Relaxed structures: MgGeFe4O8

One point defect at a time was put into MgGeFe4O8: O vacancy (next to 3 Fe and 1 Mg); O vacancy (next to 1 Ge); Fe vacancy. The perfect cell has 28 atoms. Its lattice was held, and the atoms relaxed.

MgGeFe4O8 (F-43m), spin-polarized, relaxed in PBEsol:
{"group": "F-43m", "cell": {"a": 8.398}, "sites": [["Fe", "16e", 0.122, 0.122, 0.622], ["Ge", "4a", 0, 0, 0], ["Mg", "4c", 0.25, 0.25, 0.25], ["O", "16e", 0.1167, 0.1167, 0.3833], ["O", "16e", 0.1241, 0.1241, 0.8759]]}

A neutral O vacancy (next to 3 Fe and 1 Mg) in MgGeFe4O8 (F-43m), 28-atom cell, spin-polarized, relaxed in PBEsol:
27
Lattice="-4.1991 -4.1991 0 -4.1991 4.1991 0 0 0 -8.3981" pbc="T T T"
Ge -4.168 4.168 -8.364
O -5.187 -1 -7.406
Fe -5.192 0.993 -7.421
O -3.199 0.988 -7.406
Fe -3.178 -1.021 -7.333
O -7.334 0.994 -7.282
O -5.193 3.135 -7.282
Mg -2.094 2.094 -6.284
O -3.153 -1.046 -5.261
O -5.259 1.06 -5.271
Fe -7.425 0.892 -5.176
Fe -5.091 3.226 -5.176
O -0.999 0.999 -5.148
Ge -4.2 0.001 -4.251
Fe -3.228 3.228 -3.373
O -3.246 -3.209 -3.221
O -5.293 -1.016 -3.215
O -0.99 -0.953 -3.221
O -3.183 1.094 -3.215
Fe -1.06 1.06 -3.108
Mg -2.109 -2.09 -2.11
Fe -5.246 -1.038 -1.048
O -3.23 -0.97 -0.96
O -5.188 0.988 -0.991
Fe -3.161 1.047 -1.048
O -1.015 1.015 -1
O -3.138 3.138 -1.024

A neutral O vacancy (next to 1 Ge) in MgGeFe4O8 (F-43m), 28-atom cell, spin-polarized, relaxed in PBEsol (doubtful: the result may have an error that comes from the set-up or the analysis):
27
Lattice="-4.1991 -4.1991 0 -4.1991 4.1991 0 0 0 -8.3981" pbc="T T T"
Ge -4.111 -4.092 -8.28
O -5.187 -0.968 -7.399
O -3.237 0.982 -7.386
O -1.124 -1.104 -7.342
Fe -3.171 -1.029 -7.345
Fe -5.248 1.048 -7.345
Mg -2.109 2.11 -6.287
O -5.147 -3.2 -5.195
Fe -3.154 -3.135 -5.216
O -3.17 -1.039 -5.237
Fe -1.005 -0.986 -5.234
O -7.419 -0.929 -5.195
O -5.257 1.049 -5.237
Ge -4.217 0.002 -4.188
O -3.22 -3.2 -3.2
O -5.262 -1.044 -3.155
O -1.001 -0.981 -3.238
O -3.174 1.045 -3.159
Fe -1.024 1.023 -3.15
Fe -3.195 3.194 -3.15
Mg -2.099 -2.079 -2.059
O -1.118 1.022 -1.076
O -3.197 3.101 -1.076
Fe -5.28 -1.062 -1
Fe -3.202 1.016 -0.986
O -3.273 -1.011 -0.934
O -5.23 0.946 -0.934

A neutral Fe vacancy in MgGeFe4O8 (F-43m), 28-atom cell, spin-polarized, relaxed in PBEsol:
27
Lattice="-4.1991 -4.1991 0 -4.1991 4.1991 0 0 0 -8.3981" pbc="T T T"
Ge -0.028 0.028 -8.289
O -5.05 -0.97 -7.433
Fe -3.193 -1.006 -7.391
O -3.229 0.85 -7.433
Fe -5.219 1.02 -7.412
O -3.137 -3.006 -7.341
O -1.193 -1.062 -7.341
Mg -2.072 2.072 -6.393
O -3.265 3.265 -5.488
O -3.116 -1.083 -5.389
O -0.966 0.966 -5.262
O -5.21 1.011 -5.162
Fe -7.364 0.925 -5.124
Fe -5.124 3.165 -5.124
Ge -4.111 -0.088 -4.205
O -3.38 -3.095 -3.232
O -1.104 -0.819 -3.232
Fe -1.026 1.026 -3.19
O -5.113 -1.157 -3.138
O -3.042 0.914 -3.138
Mg -2.162 -2.037 -2.091
Fe -5.302 -1.013 -1.121
Fe -3.186 1.103 -1.121
O -5.199 1 -1.031
O -1.051 1.051 -0.964
O -3.255 -0.944 -0.849
O -3.108 3.108 -0.706
